Relaxed structures: P4S3Se3

Biaxial strain was applied to P4S3Se3 in the (001) plane. Positive strain is tensile. Indices refer to the conventional cell of the ordered crystal (Cm). The atoms and the rest of the lattice relaxed, so that the only stress is the imposed one.

P4S3Se3 (Cm), -2.4% biaxial strain in the (001) plane, relaxed in PBE+D3(BJ) (GPAW):
{"group": "Cm", "cell": {"a": 12.49, "b": 3.397, "c": 9.023, "beta": 92.36}, "sites": [["P", "2a", 0.1098, 0.5, 0.4235], ["P", "2a", 0.2039, 0, 0.1471], ["P", "2a", 0.2967, 0.5, 0.8609], ["P", "2a", 0.396, 0, 0.5716], ["S", "2a", 0.0351, 0, 0.2902], ["S", "2a", 0.2644, 0.5, 0.331], ["S", "2a", 0.467, 0.5, 0.7039], ["Se", "2a", 0.126, 0.5, 0.9735], ["Se", "2a", 0.2253, 0, 0.6658], ["Se", "2a", 0.3759, 0, 0.0325]]}

P4S3Se3 (Cm), -1.2% biaxial strain in the (001) plane, relaxed in PBE+D3(BJ) (GPAW):
{"group": "Cm", "cell": {"a": 12.644, "b": 3.439, "c": 8.972, "beta": 92.17}, "sites": [["P", "2a", 0.1101, 0.5, 0.4229], ["P", "2a", 0.2039, 0, 0.1467], ["P", "2a", 0.2969, 0.5, 0.8611], ["P", "2a", 0.3952, 0, 0.5722], ["S", "2a", 0.0371, 0, 0.2899], ["S", "2a", 0.2628, 0.5, 0.3305], ["S", "2a", 0.465, 0.5, 0.7036], ["Se", "2a", 0.1271, 0.5, 0.9741], ["Se", "2a", 0.2269, 0, 0.6671], ["Se", "2a", 0.3751, 0, 0.032]]}

P4S3Se3 (Cm), +1.2% biaxial strain in the (001) plane, relaxed in PBE+D3(BJ) (GPAW):
{"group": "Cm", "cell": {"a": 12.952, "b": 3.522, "c": 8.854, "beta": 92.18}, "sites": [["P", "2a", 0.1114, 0.5, 0.4228], ["P", "2a", 0.2039, 0, 0.1463], ["P", "2a", 0.2975, 0.5, 0.8617], ["P", "2a", 0.393, 0, 0.5717], ["S", "2a", 0.0413, 0, 0.2898], ["S", "2a", 0.2603, 0.5, 0.3304], ["S", "2a", 0.4605, 0.5, 0.7022], ["Se", "2a", 0.1294, 0.5, 0.974], ["Se", "2a", 0.2293, 0, 0.6687], ["Se", "2a", 0.3735, 0, 0.0324]]}

P4S3Se3 (Cm), +2.4% biaxial strain in the (001) plane, relaxed in PBE+D3(BJ) (GPAW):
{"group": "Cm", "cell": {"a": 13.106, "b": 3.564, "c": 8.795, "beta": 92.3}, "sites": [["P", "2a", 0.1123, 0.5, 0.423], ["P", "2a", 0.2039, 0, 0.146], ["P", "2a", 0.2978, 0.5, 0.862], ["P", "2a", 0.3917, 0, 0.5713], ["S", "2a", 0.0435, 0, 0.2897], ["S", "2a", 0.2593, 0.5, 0.3305], ["S", "2a", 0.4582, 0.5, 0.7014], ["Se", "2a", 0.1306, 0.5, 0.9736], ["Se", "2a", 0.2303, 0, 0.6693], ["Se", "2a", 0.3725, 0, 0.0331]]}

P4S3Se3 (Cm), +2.4% biaxial strain in the (001) plane, other dimensions held, relaxed in PBE+D3(BJ) (GPAW):
{"group": "Cm", "cell": {"a": 13.107, "b": 3.564, "c": 8.917, "beta": 92.07}, "sites": [["P", "2a", 0.1126, 0.5, 0.4197], ["P", "2a", 0.2045, 0, 0.1455], ["P", "2a", 0.2971, 0.5, 0.862], ["P", "2a", 0.3915, 0, 0.5748], ["S", "2a", 0.0435, 0, 0.2891], ["S", "2a", 0.2596, 0.5, 0.329], ["S", "2a", 0.4581, 0.5, 0.7027], ["Se", "2a", 0.1309, 0.5, 0.9761], ["Se", "2a", 0.2301, 0, 0.6708], ["Se", "2a", 0.3722, 0, 0.0303]]}
